Relaxed structures: Li5NBr2

Hydrostatic pressure was applied to Li5NBr2. The atoms and the lattice relaxed at each pressure.

Li5NBr2 (Immm), relaxed in r2SCAN+D4 (our DFT code):
{"group": "Immm", "cell": {"a": 3.88, "b": 5.993, "c": 11.67}, "sites": [["Br", "4j", 0, 0.5, 0.1737], ["Li", "2a", 0, 0, 0], ["Li", "8l", 0, 0.2832, 0.3804], ["N", "2b", 0, 0.5, 0.5]]}

Li5NBr2 (Immm), at 4 GPa, relaxed in r2SCAN (our DFT code):
{"group": "Immm", "cell": {"a": 3.802, "b": 5.771, "c": 11.162}, "sites": [["Br", "4j", 0, 0.5, 0.1709], ["Li", "2a", 0, 0, 0], ["Li", "8l", 0, 0.2795, 0.3773], ["N", "2b", 0, 0.5, 0.5]]}

Li5NBr2 (Immm), at 4 GPa, relaxed in PBEsol (our DFT code):
{"group": "Immm", "cell": {"a": 3.785, "b": 5.734, "c": 11.048}, "sites": [["Br", "4j", 0, 0.5, 0.1704], ["Li", "2a", 0, 0, 0], ["Li", "8l", 0, 0.2785, 0.3766], ["N", "2b", 0, 0.5, 0.5]]}

Li5NBr2 (Immm), at 8 GPa, relaxed in r2SCAN (our DFT code):
{"group": "Immm", "cell": {"a": 3.744, "b": 5.598, "c": 10.776}, "sites": [["Br", "4j", 0, 0.5, 0.1683], ["Li", "2a", 0, 0, 0], ["Li", "8l", 0, 0.2769, 0.3748], ["N", "2b", 0, 0.5, 0.5]]}

Li5NBr2 (Immm), at 8 GPa, relaxed in PBEsol (our DFT code):
{"group": "Immm", "cell": {"a": 3.731, "b": 5.564, "c": 10.651}, "sites": [["Br", "4j", 0, 0.5, 0.1671], ["Li", "2a", 0, 0, 0], ["Li", "8l", 0, 0.276, 0.3739], ["N", "2b", 0, 0.5, 0.5]]}

Li5NBr2 (Immm), at 12 GPa, relaxed in r2SCAN (our DFT code):
{"group": "Immm", "cell": {"a": 3.702, "b": 5.459, "c": 10.495}, "sites": [["Br", "4j", 0, 0.5, 0.1663], ["Li", "2a", 0, 0, 0], ["Li", "8l", 0, 0.2748, 0.3729], ["N", "2b", 0, 0.5, 0.5]]}

Li5NBr2 (Immm), at 12 GPa, relaxed in PBEsol (our DFT code):
{"group": "Immm", "cell": {"a": 3.691, "b": 5.423, "c": 10.368}, "sites": [["Br", "4j", 0, 0.5, 0.1649], ["Li", "2a", 0, 0, 0], ["Li", "8l", 0, 0.274, 0.3718], ["N", "2b", 0, 0.5, 0.5]]}

Li5NBr2 (Immm), at 12 GPa, relaxed in LDA (VASP):
{"group": "Immm", "cell": {"a": 3.67, "b": 5.366, "c": 10.272}, "sites": [["Br", "4j", 0, 0.5, 0.1644], ["Li", "2a", 0, 0, 0], ["Li", "8l", 0, 0.2735, 0.3712], ["N", "2b", 0, 0.5, 0.5]]}

Li5NBr2 (Immm), at 12 GPa, relaxed in r2SCAN+D4 (our DFT code):
{"group": "Immm", "cell": {"a": 3.695, "b": 5.443, "c": 10.461}, "sites": [["Br", "4j", 0, 0.5, 0.166], ["Li", "2a", 0, 0, 0], ["Li", "8l", 0, 0.2747, 0.3728], ["N", "2b", 0, 0.5, 0.5]]}
